Relaxed structures: FeIr3

In FeIr3, every Fe atom was replaced by Nb, Hf or Ta. Each began in the structure of FeIr3, and the atoms and the lattice relaxed within its symmetry.

FeIr3 (Pm-3m), spin-polarized, not the ground state, relaxed in optB88-vdW (VASP):
{"group": "Pm-3m", "cell": {"a": 3.833}, "sites": [["Fe", "1a", 0, 0, 0], ["Ir", "3c", 0, 0.5, 0.5]]}

FeIr3 (Pm-3m), spin-polarized, not the ground state, relaxed in r2SCAN+rVV10 (our DFT code):
{"group": "Pm-3m", "cell": {"a": 3.799}, "sites": [["Fe", "1a", 0, 0, 0], ["Ir", "3c", 0, 0.5, 0.5]]}

FeIr3 (Pm-3m), spin-polarized, not the ground state, relaxed in vdW-DF-cx (SIESTA):
{"group": "Pm-3m", "cell": {"a": 3.786}, "sites": [["Fe", "1a", 0, 0, 0], ["Ir", "3c", 0, 0.5, 0.5]]}

NbIr3 (Pm-3m), relaxed in optB88-vdW (VASP):
{"group": "Pm-3m", "cell": {"a": 3.937}, "sites": [["Ir", "3c", 0, 0.5, 0.5], ["Nb", "1a", 0, 0, 0]]}

HfIr3 (Pm-3m), relaxed in optB88-vdW (VASP):
{"group": "Pm-3m", "cell": {"a": 3.971}, "sites": [["Hf", "1a", 0, 0, 0], ["Ir", "3c", 0, 0.5, 0.5]]}

HfIr3 (Pm-3m), relaxed in vdW-DF-cx (SIESTA):
{"group": "Pm-3m", "cell": {"a": 3.935}, "sites": [["Hf", "1a", 0, 0, 0], ["Ir", "3c", 0, 0.5, 0.5]]}

TaIr3 (Pm-3m), relaxed in vdW-DF-cx (SIESTA):
{"group": "Pm-3m", "cell": {"a": 3.893}, "sites": [["Ir", "3c", 0, 0.5, 0.5], ["Ta", "1a", 0, 0, 0]]}

TaIr3 (Pm-3m), held on the lattice of FeIr3, relaxed in PBE (our DFT code):
{"group": "Pm-3m", "cell": {"a": 3.825}, "sites": [["Ir", "3c", 0, 0.5, 0.5], ["Ta", "1a", 0, 0, 0]]}

TaIr3 (Pm-3m), held on the lattice of FeIr3, relaxed in optB88-vdW (VASP):
{"group": "Pm-3m", "cell": {"a": 3.833}, "sites": [["Ir", "3c", 0, 0.5, 0.5], ["Ta", "1a", 0, 0, 0]]}

TaIr3 (Pm-3m), held on the lattice of FeIr3, relaxed in r2SCAN+rVV10 (our DFT code):
{"group": "Pm-3m", "cell": {"a": 3.799}, "sites": [["Ir", "3c", 0, 0.5, 0.5], ["Ta", "1a", 0, 0, 0]]}

TaIr3 (Pm-3m), held on the lattice of FeIr3, relaxed in vdW-DF-cx (SIESTA):
{"group": "Pm-3m", "cell": {"a": 3.786}, "sites": [["Ir", "3c", 0, 0.5, 0.5], ["Ta", "1a", 0, 0, 0]]}
